Relaxed structures: Ti3Sb

One point defect at a time was put into Ti3Sb: Ti-on-Sb antisite; H interstitial. The perfect cell has 32 atoms. Its lattice was held, and the atoms relaxed.

Ti3Sb (Pm-3n), relaxed in r2SCAN (VASP):
{"group": "Pm-3n", "cell": {"a": 5.21}, "sites": [["Sb", "2a", 0, 0, 0], ["Ti", "6d", 0, 0.25, 0.5]]}

A neutral Ti-on-Sb antisite in Ti3Sb (Pm-3n), 32-atom cell, relaxed in r2SCAN (VASP):
{"group": "Im-3", "cell": {"a": 10.419}, "sites": [["Sb", "6b", 0, 0, 0.5], ["Sb", "8c", 0.25, 0.25, 0.25], ["Ti", "2a", 0, 0, 0], ["Ti", "24g", 0, 0.2412, 0.1252], ["Ti", "24g", 0, 0.2507, 0.377]]}

A neutral Ti-on-Sb antisite in Ti3Sb (Pm-3n), 32-atom cell, relaxed in PBEsol (VASP):
{"group": "Im-3", "cell": {"a": 10.307}, "sites": [["Sb", "6b", 0, 0, 0.5], ["Sb", "8c", 0.25, 0.25, 0.25], ["Ti", "2a", 0, 0, 0], ["Ti", "24g", 0, 0.242, 0.1249], ["Ti", "24g", 0, 0.2505, 0.3768]]}

A neutral H interstitial in Ti3Sb (Pm-3n), 32-atom cell, relaxed in r2SCAN (VASP):
{"group": "I-4m2", "cell": {"a": 10.419, "c": 10.419}, "sites": [["H", "2b", 0, 0, 0.5], ["Sb", "8i", 0, 0.2504, 0.1245], ["Sb", "8i", 0, 0.2512, 0.6252], ["Ti", "8g", 0.2496, 0.2496, 0], ["Ti", "8h", 0.2496, 0.2504, 0.25], ["Ti", "8i", 0, 0.1246, 0.875], ["Ti", "8i", 0, 0.1273, 0.3714], ["Ti", "8i", 0, 0.3748, 0.8752], ["Ti", "8i", 0, 0.3761, 0.3749]]}

A neutral H interstitial in Ti3Sb (Pm-3n), 32-atom cell, relaxed in PBEsol (VASP):
{"group": "I-4m2", "cell": {"a": 10.307, "c": 10.307}, "sites": [["H", "2b", 0, 0, 0.5], ["Sb", "8i", 0, 0.2503, 0.1244], ["Sb", "8i", 0, 0.2506, 0.6251], ["Ti", "8g", 0.2497, 0.2497, 0], ["Ti", "8h", 0.2496, 0.2504, 0.25], ["Ti", "8i", 0, 0.1245, 0.8749], ["Ti", "8i", 0, 0.1281, 0.3714], ["Ti", "8i", 0, 0.3749, 0.8749], ["Ti", "8i", 0, 0.3765, 0.3751]]}
